Computed properties of Nb6GaSb (P-4m2)

Nb6GaSb was modelled from V3Ga (Pm-3n) by replacing V by Nb, then making a 2 + 2 superlattice of Ga and Sb (001) planes.

Method
VASP relaxed the cell in PBE, with PBE PAW potentials (Ga_d, Nb_sv, Sb), a 450 eV cutoff, Gaussian smearing of 0.1 eV. A copy was also relaxed with the machine-learned potential PET-OMAD-S.

Computing times, on virtual CPUs of a shared server
Method | k-points | One run
PBE (VASP) | 6×6×3 | 4.9 min on 2 CPUs
PET-OMAD-S | n/a | under 1 s on 1 CPU
One run is the wall time to compute the 16-atom cell from scratch, at fixed geometry with those k-points, plus any analysis of its bands, orbitals and charges, which differs between methods.

The density of states is a broadened average over interpolated bands, and can be 20% or more from the value at the Fermi level itself. The orbitals' densities at the program's own Fermi level add up to more than the PBE density of states. Two such values in three are over 10% too low, and some by half.

Structure
data_Nb6GaSb
_symmetry_space_group_name_H-M 'P-4m2'
_symmetry_Int_Tables_number 115
_cell_length_a 5.247
_cell_length_b 5.247
_cell_length_c 10.443
_cell_angle_alpha 90
_cell_angle_beta 90
_cell_angle_gamma 90
loop_
_atom_site_label
_atom_site_fract_x
_atom_site_fract_y
_atom_site_fract_z
Nb1 0.2481 0.5 0.1295
Nb2 0.5 0.2583 0.3804
Nb3 0 0 0
Nb4 0 0 0.5
Nb5 0 0 0.2556
Sb1 0.5 0 0.1259
Ga1 0 0.5 0.3737

Properties
Property | Method and value
Formation energy (eV/atom) | PBE gives −0.229, PET-OMAD-S gives −0.265
Volume per atom (Å³) | PBE gives 17.97, PET-OMAD-S gives 17.43
Bulk modulus (GPa) | PET-OMAD-S gives 157
Density of states within 0.4 eV of E_F (states/eV per atom) | PBE gives 1.00

It has no band gap in PBE, and the states at the Fermi level are mainly Nb d.

Stability
At 0 K, PET-OMAD-S finds no imaginary vibration in a supercell of 64 atoms.